Computed properties of Mg6S3Se2Te (P4/mmm)

This crystal was built from Pb6S3Se2Te (P4/mmm; itself made from Pb2SSe by substitution) by replacing Pb by Sn, then replacing Sn by Mg.

Method
Structure relaxed by PBE in the program VASP. Relaxed separately: the machine-learned potential SevenNet-l3i5.

Computing times, on virtual CPUs of a shared server
Method | k-points | One run
PBE (VASP) | 7×7×2 | 2.8 min on 1 CPU
SevenNet-l3i5 | n/a | under 1 s on 1 CPU
One run is the wall time to compute the 12-atom cell from scratch, at fixed geometry with those k-points, plus any analysis of its bands, orbitals and charges, which differs between methods.

A machine-learned potential finds that this structure, once disturbed, distorts and gains at least 9 meV per atom. Spin-orbit coupling is left out of the properties listed below, though the crystal holds Te. The formation energy's elemental references include the S8 molecule.

Structure
The crystal is tetragonal (P4/mmm). Its primitive cell in POSCAR format:
Mg6S3Se2Te
1.0
3.8778 0 0
0 0 -3.8778
0 16.3146 0
S Se Te Mg
3 2 1 6
Direct
0 0 0.1735
0 0 0.5
0 0 0.8265
0.5 0.5 0.3379
0.5 0.5 0.6621
0.5 0.5 0
0 0 0
0.5 0.5 0.1768
0 0 0.3364
0.5 0.5 0.5
0 0 0.6636
0.5 0.5 0.8232

Properties
Property | PBE | SevenNet-l3i5
Band gap (eV) | 1.47 | n/a
Formation energy (eV/atom) | −1.193 | −1.181
Volume per atom (Å³) | 20.44 | 20.38
Bulk modulus (GPa) | n/a | 64
Harmonic-mean electron mass (m_e) | 0.322 | n/a
Harmonic-mean hole mass (m_e) | 0.49 | n/a

In PBE the gap is indirect; the valence edge is mainly Te p; the conduction edge is mainly Mg s.

Stability
At 0 K, SevenNet-l3i5 finds it unstable, with imaginary vibration at the zone centre (down to 89i cm⁻¹).